Relaxed structures: CoFe

A uniaxial stress strained CoFe along [0001]. Positive strain is tensile. Indices refer to the conventional cell of the ordered crystal (R-3m). On the cubic axes of the simpler crystal in which Fe and Co aren't told apart, [0001] is of the type <111>. The atoms and the rest of the lattice relaxed, so that the only stress is the imposed one.

CoFe (R-3m), -1.5% uniaxial strain along [0001], spin-polarized, relaxed in PBEsol (VASP):
{"group": "R-3m", "cell": {"a": 2.503, "c": 11.899}, "sites": [["Co", "3b", 0, 0, 0.5], ["Fe", "3a", 0, 0, 0]]}

CoFe (R-3m), -0.75% uniaxial strain along [0001], spin-polarized, relaxed in PBEsol (VASP):
{"group": "R-3m", "cell": {"a": 2.496, "c": 11.989}, "sites": [["Co", "3b", 0, 0, 0.5], ["Fe", "3a", 0, 0, 0]]}

CoFe (R-3m), +0.75% uniaxial strain along [0001], spin-polarized, relaxed in PBEsol (VASP):
{"group": "R-3m", "cell": {"a": 2.483, "c": 12.171}, "sites": [["Co", "3b", 0, 0, 0.5], ["Fe", "3a", 0, 0, 0]]}

CoFe (R-3m), +1.5% uniaxial strain along [0001], spin-polarized, relaxed in PBEsol (VASP):
{"group": "R-3m", "cell": {"a": 2.478, "c": 12.261}, "sites": [["Co", "3b", 0, 0, 0.5], ["Fe", "3a", 0, 0, 0]]}

CoFe (R-3m), +1.5% uniaxial strain along [0001], other dimensions held, spin-polarized, relaxed in PBEsol (VASP):
{"group": "R-3m", "cell": {"a": 2.489, "c": 12.261}, "sites": [["Co", "3b", 0, 0, 0.5], ["Fe", "3a", 0, 0, 0]]}
